Crystal record: Ti2NbMoSi8 (Pmm2)

Ti2NbMoSi8 was modelled from Ti2NbVSi8 (Pmm2; itself made from TiSi2 by substitution) by replacing V by Mo.

How was it computed?
The geometry is from PBE (VASP, 500 eV cutoff) under symmetry constraints. Values from the machine-learned potential PET-OMat-S follow a separate relaxation.

Computing times, on virtual CPUs of a shared server
Method | k-points | One run
PBE (VASP) | 10×9×3 | 2.1 min on 4 CPUs
PET-OMat-S | n/a | under 1 s on 1 CPU
One run is the wall time to compute the 12-atom cell from scratch, at fixed geometry with those k-points, plus any analysis of its bands, orbitals and charges, which differs between methods.

A machine-learned potential finds that this structure, once disturbed, distorts and gains at least 6 meV per atom. The density of states is a broadened average over interpolated bands, and can be 20% or more from the value at the Fermi level itself.

Where are the atoms?
The crystal is orthorhombic (Pmm2). Its primitive cell in fractional coordinates:
a, b, c = 3.531, 3.572, 13.804 Å; α, β, γ = 90°, 90°, 90°
Si 0.5 0 0.0571
Si 0.5 0.5 0.9406
Si 0.5 0 0.7549
Si 0.5 0.5 0.2428
Si 0 0 0.5622
Si 0 0.5 0.4435
Si 0 0 0.2418
Si 0 0.5 0.7566
Ti 0 0 0.8959
Ti 0 0.5 0.0996
Mo 0.5 0.5 0.6162
Nb 0.5 0 0.3887

What does the calculation predict?
Property | Method and value
Formation energy (eV/atom) | PBE gives −0.410, PET-OMat-S gives −0.420
Volume per atom (Å³) | PBE gives 14.51, PET-OMat-S gives 14.48
Bulk modulus (GPa) | PET-OMat-S gives 144
Density of states within 0.4 eV of E_F (states/eV per atom) | PBE gives 0.42

It has no band gap in PBE, and the states at the Fermi level are mainly Mo d and Ti d.

What is known of its stability?
At 0 K, PET-OMat-S finds it unstable, with imaginary vibration in a supercell of 48 atoms (down to 136i cm⁻¹).